Relaxed structures: HfWTi3C5

Hydrostatic pressure was applied to HfWTi3C5. The atoms and the lattice relaxed at each pressure.

HfWTi3C5 (R3m), relaxed in MS0 (VASP):
{"group": "R3m", "cell": {"a": 3.104, "c": 38.126}, "sites": [["C", "3a", 0, 0, 0.1999], ["C", "3a", 0, 0, 0.4028], ["C", "3a", 0, 0, 0.5985], ["C", "3a", 0, 0, 0.8014], ["C", "3a", 0, 0, 0.9974], ["Hf", "3a", 0, 0, 0.6999], ["Ti", "3a", 0, 0, 0.1018], ["Ti", "3a", 0, 0, 0.2982], ["Ti", "3a", 0, 0, 0.8995], ["W", "3a", 0, 0, 0.5006]]}

HfWTi3C5 (R3m), at 2 GPa, relaxed in r2SCAN (VASP):
{"group": "R3m", "cell": {"a": 3.103, "c": 38.052}, "sites": [["C", "3a", 0, 0, 0.0027], ["C", "3a", 0, 0, 0.1985], ["C", "3a", 0, 0, 0.4015], ["C", "3a", 0, 0, 0.5972], ["C", "3a", 0, 0, 0.8001], ["Hf", "3a", 0, 0, 0.3002], ["Ti", "3a", 0, 0, 0.1003], ["Ti", "3a", 0, 0, 0.702], ["Ti", "3a", 0, 0, 0.8982], ["W", "3a", 0, 0, 0.4993]]}

HfWTi3C5 (R3m), at 2 GPa, relaxed in PBEsol (VASP):
{"group": "R3m", "cell": {"a": 3.08, "c": 37.785}, "sites": [["C", "3a", 0, 0, 0.2001], ["C", "3a", 0, 0, 0.403], ["C", "3a", 0, 0, 0.5985], ["C", "3a", 0, 0, 0.8014], ["C", "3a", 0, 0, 0.997], ["Hf", "3a", 0, 0, 0.6997], ["Ti", "3a", 0, 0, 0.1018], ["Ti", "3a", 0, 0, 0.2979], ["Ti", "3a", 0, 0, 0.8998], ["W", "3a", 0, 0, 0.5007]]}

HfWTi3C5 (R3m), at 2 GPa, relaxed in MS0 (VASP):
{"group": "R3m", "cell": {"a": 3.097, "c": 38.038}, "sites": [["C", "3a", 0, 0, 0.0026], ["C", "3a", 0, 0, 0.1987], ["C", "3a", 0, 0, 0.4014], ["C", "3a", 0, 0, 0.5972], ["C", "3a", 0, 0, 0.8], ["Hf", "3a", 0, 0, 0.3001], ["Ti", "3a", 0, 0, 0.1005], ["Ti", "3a", 0, 0, 0.7018], ["Ti", "3a", 0, 0, 0.8982], ["W", "3a", 0, 0, 0.4994]]}

HfWTi3C5 (R3m), at 4 GPa, relaxed in r2SCAN (VASP):
{"group": "R3m", "cell": {"a": 3.096, "c": 37.965}, "sites": [["C", "3a", 0, 0, 0.0028], ["C", "3a", 0, 0, 0.1985], ["C", "3a", 0, 0, 0.4015], ["C", "3a", 0, 0, 0.5972], ["C", "3a", 0, 0, 0.8], ["Hf", "3a", 0, 0, 0.3002], ["Ti", "3a", 0, 0, 0.1003], ["Ti", "3a", 0, 0, 0.702], ["Ti", "3a", 0, 0, 0.8983], ["W", "3a", 0, 0, 0.4993]]}

HfWTi3C5 (R3m), at 4 GPa, relaxed in PBEsol (VASP):
{"group": "R3m", "cell": {"a": 3.073, "c": 37.699}, "sites": [["C", "3a", 0, 0, 0.003], ["C", "3a", 0, 0, 0.1987], ["C", "3a", 0, 0, 0.4015], ["C", "3a", 0, 0, 0.597], ["C", "3a", 0, 0, 0.7998], ["Hf", "3a", 0, 0, 0.3003], ["Ti", "3a", 0, 0, 0.1002], ["Ti", "3a", 0, 0, 0.7021], ["Ti", "3a", 0, 0, 0.8982], ["W", "3a", 0, 0, 0.4992]]}

HfWTi3C5 (R3m), at 4 GPa, relaxed in MS0 (VASP):
{"group": "R3m", "cell": {"a": 3.09, "c": 37.953}, "sites": [["C", "3a", 0, 0, 0.0027], ["C", "3a", 0, 0, 0.1987], ["C", "3a", 0, 0, 0.4014], ["C", "3a", 0, 0, 0.5972], ["C", "3a", 0, 0, 0.8], ["Hf", "3a", 0, 0, 0.3001], ["Ti", "3a", 0, 0, 0.1005], ["Ti", "3a", 0, 0, 0.7019], ["Ti", "3a", 0, 0, 0.8982], ["W", "3a", 0, 0, 0.4994]]}

HfWTi3C5 (R3m), at 6 GPa, relaxed in r2SCAN (VASP):
{"group": "R3m", "cell": {"a": 3.089, "c": 37.881}, "sites": [["C", "3a", 0, 0, 0.2], ["C", "3a", 0, 0, 0.4029], ["C", "3a", 0, 0, 0.5986], ["C", "3a", 0, 0, 0.8014], ["C", "3a", 0, 0, 0.9972], ["Hf", "3a", 0, 0, 0.6998], ["Ti", "3a", 0, 0, 0.1017], ["Ti", "3a", 0, 0, 0.298], ["Ti", "3a", 0, 0, 0.8997], ["W", "3a", 0, 0, 0.5007]]}

HfWTi3C5 (R3m), at 6 GPa, relaxed in PBEsol (VASP):
{"group": "R3m", "cell": {"a": 3.067, "c": 37.617}, "sites": [["C", "3a", 0, 0, 0.2002], ["C", "3a", 0, 0, 0.403], ["C", "3a", 0, 0, 0.5986], ["C", "3a", 0, 0, 0.8013], ["C", "3a", 0, 0, 0.9969], ["Hf", "3a", 0, 0, 0.6997], ["Ti", "3a", 0, 0, 0.1018], ["Ti", "3a", 0, 0, 0.2979], ["Ti", "3a", 0, 0, 0.8998], ["W", "3a", 0, 0, 0.5008]]}

HfWTi3C5 (R3m), at 6 GPa, relaxed in MS0 (VASP):
{"group": "R3m", "cell": {"a": 3.083, "c": 37.869}, "sites": [["C", "3a", 0, 0, 0.0027], ["C", "3a", 0, 0, 0.1987], ["C", "3a", 0, 0, 0.4014], ["C", "3a", 0, 0, 0.5972], ["C", "3a", 0, 0, 0.7999], ["Hf", "3a", 0, 0, 0.3002], ["Ti", "3a", 0, 0, 0.1005], ["Ti", "3a", 0, 0, 0.7019], ["Ti", "3a", 0, 0, 0.8982], ["W", "3a", 0, 0, 0.4993]]}
